Relaxed structures: TiMo

Films of TiMo with (100) faces were cut to different thicknesses. Each has the bulk's composition, and bare surfaces. The in-plane lattice was held at the bulk's, and all atoms relaxed.

The (100) surface of TiMo (Cmmm), 4.7 Å film, relaxed in PBEsol:
6
Lattice="4.2492 0 0 0 4.6272 0 0 0 16.1322" pbc="T T F"
Ti 0 2.314 6.578
Mo 2.125 0 6.736
Ti 0 0 8.066
Mo 2.125 2.314 8.066
Mo 2.125 0 9.396
Ti 0 2.314 9.554

The (100) surface of TiMo (Cmmm), 6.3 Å film, relaxed in PBEsol:
8
Lattice="4.2492 0 0 0 4.6272 0 0 0 17.6983" pbc="T T F"
Ti 0 2.314 6.543
Mo 2.125 0 6.697
Mo 2.125 2.314 7.962
Ti 0 0 8.111
Ti 0 2.314 9.588
Mo 2.125 0 9.736
Mo 2.125 2.314 11.001
Ti 0 0 11.155

The (100) surface of TiMo (Cmmm), 7.8 Å film, relaxed in PBEsol:
10
Lattice="4.2492 0 0 0 4.6272 0 0 0 19.2644" pbc="T T F"
Ti 0 2.314 6.559
Mo 2.125 0 6.724
Mo 2.125 2.314 8.008
Ti 0 0 8.075
Mo 2.125 0 9.632
Ti 0 2.314 9.632
Ti 0 0 11.19
Mo 2.125 2.314 11.256
Mo 2.125 0 12.541
Ti 0 2.314 12.706

The (100) surface of TiMo (Cmmm), 9.4 Å film, relaxed in PBEsol:
12
Lattice="4.2492 0 0 0 4.6272 0 0 0 20.8304" pbc="T T F"
Ti 0 2.314 6.558
Mo 2.125 0 6.693
Mo 2.125 2.314 8.011
Ti 0 0 8.083
Mo 2.125 0 9.638
Ti 0 2.314 9.599
Ti 0 0 11.231
Mo 2.125 2.314 11.192
Ti 0 2.314 12.747
Mo 2.125 0 12.819
Mo 2.125 2.314 14.137
Ti 0 0 14.273
